Relaxed structures: V2CN

The amount of B in V2CN was varied, by putting it in place of one C atom in cells of 32 and 16 atoms. In each cell the atoms and the lattice relaxed.

V2CN (P4/mmm), relaxed in r2SCAN (VASP):
{"group": "P4/mmm", "cell": {"a": 2.912, "c": 4.14}, "sites": [["C", "1a", 0, 0, 0], ["N", "1d", 0.5, 0.5, 0.5], ["V", "1b", 0, 0, 0.5], ["V", "1c", 0.5, 0.5, 0]]}

B substituting for C in V2CN (P4/mmm), 12.5% B, relaxed in r2SCAN (VASP):
{"group": "I4/mmm", "cell": {"a": 8.253, "c": 8.286}, "sites": [["B", "2a", 0, 0, 0], ["C", "2b", 0, 0, 0.5], ["C", "4c", 0, 0.5, 0], ["C", "8h", 0.2495, 0.2495, 0], ["N", "16n", 0, 0.25, 0.25], ["V", "4d", 0, 0.5, 0.25], ["V", "4e", 0, 0, 0.2544], ["V", "8f", 0.25, 0.25, 0.25], ["V", "8i", 0, 0.2546, 0], ["V", "8j", 0, 0.2488, 0.5]]}

B substituting for C in V2CN (P4/mmm), 12.5% B, relaxed in PBE (VASP):
{"group": "I4/mmm", "cell": {"a": 8.279, "c": 8.31}, "sites": [["B", "2a", 0, 0, 0], ["C", "2b", 0, 0, 0.5], ["C", "4c", 0, 0.5, 0], ["C", "8h", 0.2495, 0.2495, 0], ["N", "16n", 0, 0.2498, 0.2499], ["V", "4d", 0, 0.5, 0.25], ["V", "4e", 0, 0, 0.2554], ["V", "8f", 0.25, 0.25, 0.25], ["V", "8i", 0, 0.2554, 0], ["V", "8j", 0, 0.2489, 0.5]]}

B substituting for C in V2CN (P4/mmm), 25% B, relaxed in r2SCAN (VASP):
{"group": "I4/mmm", "cell": {"a": 5.844, "c": 8.308}, "sites": [["B", "2a", 0, 0, 0], ["C", "2b", 0, 0, 0.5], ["C", "4c", 0, 0.5, 0], ["N", "8f", 0.25, 0.25, 0.25], ["V", "4d", 0, 0.5, 0.25], ["V", "4e", 0, 0, 0.2596], ["V", "8h", 0.2443, 0.2443, 0.5]]}

B substituting for C in V2CN (P4/mmm), 25% B, relaxed in PBE (VASP):
{"group": "I4/mmm", "cell": {"a": 5.863, "c": 8.332}, "sites": [["B", "2a", 0, 0, 0], ["C", "2b", 0, 0, 0.5], ["C", "4c", 0, 0.5, 0], ["N", "8f", 0.25, 0.25, 0.25], ["V", "4d", 0, 0.5, 0.25], ["V", "4e", 0, 0, 0.2602], ["V", "8h", 0.2438, 0.2438, 0.5]]}
